Relaxed structures: MgZnO2

In MgZnO2, one O atom in 12 (site 3 of 4) was replaced by N, F or Cl. All runs used one cell of 24 atoms, in which the atoms and the lattice relaxed.

MgZnO2 (Cmmm), relaxed in r2SCAN+D3(BJ):
{"group": "Cmmm", "cell": {"a": 4.215, "b": 12.689, "c": 4.214}, "sites": [["Mg", "2c", 0, 0.5, 0.5], ["Mg", "4i", 0, 0.3342, 0], ["O", "2b", 0, 0.5, 0], ["O", "2d", 0, 0, 0.5], ["O", "4i", 0, 0.1694, 0], ["O", "4j", 0, 0.3362, 0.5], ["Zn", "2a", 0, 0, 0], ["Zn", "4j", 0, 0.1677, 0.5]]}

MgZnO2 (Cmmm), relaxed in HSE06:
{"group": "Cmmm", "cell": {"a": 4.235, "b": 12.751, "c": 4.234}, "sites": [["Mg", "2c", 0, 0.5, 0.5], ["Mg", "4i", 0, 0.3341, 0], ["O", "2b", 0, 0.5, 0], ["O", "2d", 0, 0, 0.5], ["O", "4i", 0, 0.1694, 0], ["O", "4j", 0, 0.3362, 0.5], ["Zn", "2a", 0, 0, 0], ["Zn", "4j", 0, 0.1676, 0.5]]}

N substituting for O (site 3 of 4) in MgZnO2 (Cmmm), 1 in 12, spin-polarized, relaxed in r2SCAN:
{"group": "C2/m", "cell": {"a": 8.512, "b": 8.442, "c": 6.717, "beta": 108.53}, "sites": [["Mg", "4i", 0.2477, 0.5, 0.001], ["Mg", "8j", 0.167, 0.25, 0.6678], ["N", "2a", 0, 0, 0], ["O", "2b", 0, 0.5, 0], ["O", "4e", 0.25, 0.25, 0], ["O", "4i", 0.1669, 0.5, 0.6717], ["O", "4i", 0.1678, 0, 0.6656], ["O", "8j", 0.085, 0.2519, 0.3402], ["Zn", "4g", 0, 0.2439, 0], ["Zn", "4i", 0.0825, 0, 0.3295], ["Zn", "4i", 0.0838, 0.5, 0.336]]}

N substituting for O (site 3 of 4) in MgZnO2 (Cmmm), 1 in 12, spin-polarized, relaxed in PBEsol:
{"group": "C2/m", "cell": {"a": 8.523, "b": 8.45, "c": 6.711, "beta": 108.52}, "sites": [["Mg", "4i", 0.2472, 0.5, 0.0008], ["Mg", "8j", 0.1668, 0.25, 0.6676], ["N", "2a", 0, 0, 0], ["O", "2b", 0, 0.5, 0], ["O", "4e", 0.25, 0.25, 0], ["O", "4i", 0.1663, 0.5, 0.6712], ["O", "4i", 0.1673, 0, 0.664], ["O", "8j", 0.0849, 0.2526, 0.3392], ["Zn", "4g", 0, 0.2436, 0], ["Zn", "4i", 0.0821, 0, 0.3273], ["Zn", "4i", 0.0841, 0.5, 0.3367]]}

N substituting for O (site 3 of 4) in MgZnO2 (Cmmm), 1 in 12, spin-polarized, relaxed in r2SCAN+D3(BJ):
{"group": "C2/m", "cell": {"a": 8.474, "b": 8.407, "c": 6.687, "beta": 108.53}, "sites": [["Mg", "4i", 0.2477, 0.5, 0.001], ["Mg", "8j", 0.167, 0.25, 0.6678], ["N", "2a", 0, 0, 0], ["O", "2b", 0, 0.5, 0], ["O", "4e", 0.25, 0.25, 0], ["O", "4i", 0.1669, 0.5, 0.6719], ["O", "4i", 0.1679, 0, 0.6658], ["O", "8j", 0.085, 0.2519, 0.3403], ["Zn", "4g", 0, 0.2441, 0], ["Zn", "4i", 0.0824, 0, 0.3293], ["Zn", "4i", 0.0838, 0.5, 0.3361]]}

F substituting for O (site 3 of 4) in MgZnO2 (Cmmm), 1 in 12, relaxed in r2SCAN:
{"group": "C2/m", "cell": {"a": 8.481, "b": 8.577, "c": 6.831, "beta": 108.08}, "sites": [["F", "2a", 0, 0, 0], ["Mg", "4i", 0.2448, 0.5, 0.0002], ["Mg", "8j", 0.1676, 0.2509, 0.6705], ["O", "2b", 0, 0.5, 0], ["O", "4e", 0.25, 0.25, 0], ["O", "4i", 0.1669, 0, 0.6822], ["O", "4i", 0.1733, 0.5, 0.6804], ["O", "8j", 0.0852, 0.2498, 0.3405], ["Zn", "4g", 0, 0.2625, 0], ["Zn", "4i", 0.0834, 0.5, 0.3398], ["Zn", "4i", 0.0911, 0, 0.358]]}

F substituting for O (site 3 of 4) in MgZnO2 (Cmmm), 1 in 12, relaxed in PBEsol:
{"group": "C2/m", "cell": {"a": 8.484, "b": 8.587, "c": 6.83, "beta": 108.09}, "sites": [["F", "2a", 0, 0, 0], ["Mg", "4i", 0.2452, 0.5, 0], ["Mg", "8j", 0.1676, 0.2509, 0.6707], ["O", "2b", 0, 0.5, 0], ["O", "4e", 0.25, 0.25, 0], ["O", "4i", 0.1666, 0, 0.682], ["O", "4i", 0.1731, 0.5, 0.6794], ["O", "8j", 0.0849, 0.2497, 0.3394], ["Zn", "4g", 0, 0.2629, 0], ["Zn", "4i", 0.0836, 0.5, 0.3403], ["Zn", "4i", 0.0914, 0, 0.3589]]}

F substituting for O (site 3 of 4) in MgZnO2 (Cmmm), 1 in 12, relaxed in r2SCAN+D3(BJ):
{"group": "C2/m", "cell": {"a": 8.449, "b": 8.538, "c": 6.8, "beta": 108.1}, "sites": [["F", "2a", 0, 0, 0], ["Mg", "4i", 0.2448, 0.5, 0.0001], ["Mg", "8j", 0.1676, 0.2509, 0.6705], ["O", "2b", 0, 0.5, 0], ["O", "4e", 0.25, 0.25, 0], ["O", "4i", 0.1671, 0, 0.6824], ["O", "4i", 0.1732, 0.5, 0.6804], ["O", "8j", 0.0852, 0.2497, 0.3407], ["Zn", "4g", 0, 0.2622, 0], ["Zn", "4i", 0.0835, 0.5, 0.3398], ["Zn", "4i", 0.091, 0, 0.3576]]}

Cl substituting for O (site 3 of 4) in MgZnO2 (Cmmm), 1 in 12, relaxed in r2SCAN:
{"group": "C2/m", "cell": {"a": 8.759, "b": 8.656, "c": 6.885, "beta": 108.39}, "sites": [["Cl", "2a", 0, 0, 0], ["Mg", "4i", 0.2273, 0.5, 0.9996], ["Mg", "8j", 0.1677, 0.2506, 0.6718], ["O", "2b", 0, 0.5, 0], ["O", "4e", 0.25, 0.25, 0], ["O", "4i", 0.166, 0.5, 0.6784], ["O", "4i", 0.1771, 0, 0.6841], ["O", "8j", 0.0857, 0.2471, 0.3432], ["Zn", "4g", 0, 0.2701, 0], ["Zn", "4i", 0.0846, 0.5, 0.3493], ["Zn", "4i", 0.0984, 0, 0.3748]]}

Cl substituting for O (site 3 of 4) in MgZnO2 (Cmmm), 1 in 12, relaxed in PBEsol:
{"group": "C2/m", "cell": {"a": 8.761, "b": 8.657, "c": 6.878, "beta": 108.43}, "sites": [["Cl", "2a", 0, 0, 0], ["Mg", "4i", 0.2271, 0.5, 0.9994], ["Mg", "8j", 0.1678, 0.2507, 0.6721], ["O", "2b", 0, 0.5, 0], ["O", "4e", 0.25, 0.25, 0], ["O", "4i", 0.1662, 0.5, 0.6779], ["O", "4i", 0.1764, 0, 0.6839], ["O", "8j", 0.0853, 0.247, 0.3416], ["Zn", "4g", 0, 0.2698, 0], ["Zn", "4i", 0.0849, 0.5, 0.3497], ["Zn", "4i", 0.098, 0, 0.3746]]}

Cl substituting for O (site 3 of 4) in MgZnO2 (Cmmm), 1 in 12, relaxed in r2SCAN+D3(BJ):
{"group": "C2/m", "cell": {"a": 8.716, "b": 8.615, "c": 6.856, "beta": 108.39}, "sites": [["Cl", "2a", 0, 0, 0], ["Mg", "4i", 0.2275, 0.5, 0.9995], ["Mg", "8j", 0.1678, 0.2507, 0.6718], ["O", "2b", 0, 0.5, 0], ["O", "4e", 0.25, 0.25, 0], ["O", "4i", 0.1663, 0.5, 0.6787], ["O", "4i", 0.1765, 0, 0.6844], ["O", "8j", 0.0858, 0.2475, 0.3436], ["Zn", "4g", 0, 0.2699, 0], ["Zn", "4i", 0.0847, 0.5, 0.3492], ["Zn", "4i", 0.0978, 0, 0.3743]]}

Cl substituting for O (site 3 of 4) in MgZnO2 (Cmmm), 1 in 12, relaxed in HSE06:
{"group": "C2/m", "cell": {"a": 8.761, "b": 8.669, "c": 6.895, "beta": 108.36}, "sites": [["Cl", "2a", 0, 0, 0], ["Mg", "4i", 0.2272, 0.5, 0.9998], ["Mg", "8j", 0.1676, 0.2506, 0.6716], ["O", "2b", 0, 0.5, 0], ["O", "4e", 0.25, 0.25, 0], ["O", "4i", 0.1659, 0.5, 0.6783], ["O", "4i", 0.177, 0, 0.6838], ["O", "8j", 0.086, 0.2469, 0.3446], ["Zn", "4g", 0, 0.2702, 0], ["Zn", "4i", 0.0845, 0.5, 0.3491], ["Zn", "4i", 0.0989, 0, 0.3748]]}
